Relaxed structures: Sb3GaSe4Te2

Biaxial strain was applied to a sheet of Sb3GaSe4Te2 in its plane. Positive strain is tensile. Only the atoms relaxed in the strained cells.

A sheet of Sb3GaSe4Te2, relaxed in PBE:
10
Lattice="4.1231 0 0 0 6.6668 0 0 0 19.8157" pbc="T T F"
Se 0 2.642 5.9
Se 2.062 5.961 6.409
Ga 2.062 1.642 7.021
Sb 0 4.615 7.879
Se 2.062 2.852 9.14
Se 0 6.389 10.294
Sb 0 2.073 11.668
Sb 2.062 5.195 12.011
Te 2.062 0.991 13.458
Te 0 4.298 13.994

A sheet of Sb3GaSe4Te2, +1.5% biaxial strain in its plane, relaxed in PBE:
10
Lattice="4.1854 0 0 0 6.7673 0 0 0 19.8157" pbc="T T F"
Se 0 2.593 6.002
Se 2.093 6.048 6.521
Ga 2.093 1.646 7.128
Sb 0 4.68 7.932
Se 2.093 2.931 9.23
Se 0 6.507 10.207
Sb 0 2.118 11.644
Sb 2.093 5.339 11.881
Te 2.093 1.001 13.398
Te 0 4.348 13.831

A sheet of Sb3GaSe4Te2, +3% biaxial strain in its plane, relaxed in PBE:
10
Lattice="4.2472 0 0 0 6.8674 0 0 0 19.8157" pbc="T T F"
Se 0 2.521 6.108
Se 2.124 6.129 6.626
Ga 2.124 1.643 7.239
Sb 0 4.745 7.974
Se 2.124 3.017 9.321
Se 0 6.629 10.115
Sb 0 2.165 11.632
Sb 2.124 5.488 11.745
Te 2.124 1.009 13.351
Te 0 4.414 13.664

A sheet of Sb3GaSe4Te2, +6% biaxial strain in its plane, relaxed in PBE:
10
Lattice="4.371 0 0 0 7.0674 0 0 0 19.8157" pbc="T T F"
Se 0 2.446 6.271
Se 2.185 6.325 6.778
Ga 2.185 1.671 7.388
Sb 0 4.921 8.012
Se 2.185 3.173 9.421
Se 0 6.818 10.031
Sb 0 2.233 11.565
Sb 2.185 5.716 11.615
Te 2.185 1.041 13.253
Te 0 4.515 13.441
